Relaxed structures: BaCu2P2

Films of BaCu2P2 were cut with (100) or (101) faces. Each has the bulk's composition, and bare surfaces. Indices refer to the conventional cell of the ordered crystal (I4/mmm). The in-plane lattice was held at the bulk's, and all atoms relaxed.

The (100) surface of BaCu2P2 (I4/mmm), 7.9 Å film, relaxed in r2SCAN:
20
Lattice="12.116 0 0 0 3.9864 0 0 0 18.9545" pbc="T T F"
P 2.634 1.993 6.501
Ba 6.058 1.993 6.506
P 9.482 1.993 6.501
Cu 3.39 0 7.163
Cu 8.726 0 7.163
Ba 0 0 7.434
Cu 3.662 1.993 8.686
Cu 8.454 1.993 8.686
P 4.93 0 8.918
P 7.186 0 8.918
P 1.128 1.993 10.036
P 10.988 1.993 10.036
Cu 2.396 0 10.269
Cu 9.72 0 10.269
Ba 6.058 1.993 11.52
Cu 2.668 1.993 11.791
Cu 9.448 1.993 11.791
Ba 0 0 12.449
P 3.424 0 12.453
P 8.692 0 12.453

The (100) surface of BaCu2P2 (I4/mmm), 7.9 Å film, relaxed in PBEsol:
20
Lattice="11.6644 0 0 0 3.9697 0 0 0 18.9545" pbc="T T F"
P 2.485 1.985 6.414
P 9.18 1.985 6.414
Ba 5.832 1.985 6.575
Cu 3.27 0 7.069
Cu 8.394 0 7.069
Ba 0 0 7.506
Cu 3.191 1.985 8.668
Cu 8.473 1.985 8.668
P 4.671 0 8.9
P 6.993 0 8.9
P 1.161 1.985 10.055
P 10.503 1.985 10.055
Cu 2.641 0 10.286
Cu 9.023 0 10.286
Ba 5.832 1.985 11.449
Cu 2.562 1.985 11.886
Cu 9.102 1.985 11.886
Ba 0 0 12.379
P 3.348 0 12.54
P 8.317 0 12.54

The (101) surface of BaCu2P2 (I4/mmm), 11.3 Å film, relaxed in r2SCAN:
15
Lattice="3.9864 0 0 -1.9932 6.3772 0 0 0 23.1808" pbc="T T F"
P 1.993 1.167 6.483
Cu 0 1.931 6.976
Ba 1.993 5.07 7.678
Cu 1.993 1.488 8.835
P 0 2.7 9.073
P 0 6.034 10.282
Cu 0 0.872 10.612
Ba 1.993 3.729 11.59
Cu 1.993 0.209 12.569
P 0 1.425 12.898
P 0 4.759 14.108
Cu 1.993 5.971 14.346
Ba 1.993 2.389 15.503
Cu 0 5.528 16.205
P 1.993 6.292 16.698

The (101) surface of BaCu2P2 (I4/mmm), 11.3 Å film, relaxed in PBEsol:
15
Lattice="3.9697 0 0 -1.9848 6.1607 0 0 0 23.1808" pbc="T T F"
P 1.985 1.241 6.52
Cu 0 2.002 7.033
Ba 1.985 4.955 7.661
Cu 1.985 1.495 8.859
P 0 2.727 9.141
P 0 5.821 10.275
Cu 0 0.865 10.617
Ba 1.985 3.603 11.59
Cu 1.985 0.18 12.564
P 0 1.385 12.906
P 0 4.478 14.04
Cu 1.985 5.71 14.322
Ba 1.985 2.25 15.52
Cu 0 5.203 16.148
P 1.985 5.965 16.661
